Relaxed structures: YbBi2O4I

In YbBi2O4I, a fraction x of the Yb atoms was replaced by Sc. Every composition used one cell of 16 atoms with 2 of these sites, and the atoms and the lattice relaxed.

YbBi2O4I (P4/mmm), relaxed in r2SCAN (VASP):
{"group": "P4/mmm", "cell": {"a": 3.9, "c": 9.716}, "sites": [["Bi", "2h", 0.5, 0.5, 0.2434], ["I", "1b", 0, 0, 0.5], ["O", "4i", 0, 0.5, 0.1409], ["Yb", "1a", 0, 0, 0]]}

YbBi2O4I (P4/mmm), relaxed in PBEsol (VASP):
{"group": "P4/mmm", "cell": {"a": 3.881, "c": 9.442}, "sites": [["Bi", "2h", 0.5, 0.5, 0.251], ["I", "1b", 0, 0, 0.5], ["O", "4i", 0, 0.5, 0.144], ["Yb", "1a", 0, 0, 0]]}

YbScBi4O8I2 (I4/mmm), relaxed in PBEsol (VASP):
{"group": "I4/mmm", "cell": {"a": 5.445, "c": 18.792}, "sites": [["Bi", "8g", 0, 0.5, 0.1258], ["I", "4e", 0, 0, 0.2532], ["O", "16m", 0.2426, 0.2426, 0.069], ["Sc", "2a", 0, 0, 0], ["Yb", "2b", 0, 0, 0.5]]}

ScBi2O4I (P4/mmm), relaxed in r2SCAN (VASP):
{"group": "P4/mmm", "cell": {"a": 3.821, "c": 9.634}, "sites": [["Bi", "2h", 0.5, 0.5, 0.2501], ["I", "1b", 0, 0, 0.5], ["O", "4i", 0, 0.5, 0.1324], ["Sc", "1a", 0, 0, 0]]}

ScBi2O4I (P4/mmm), relaxed in PBEsol (VASP):
{"group": "P4/mmm", "cell": {"a": 3.8, "c": 9.464}, "sites": [["Bi", "2h", 0.5, 0.5, 0.2544], ["I", "1b", 0, 0, 0.5], ["O", "4i", 0, 0.5, 0.1335], ["Sc", "1a", 0, 0, 0]]}
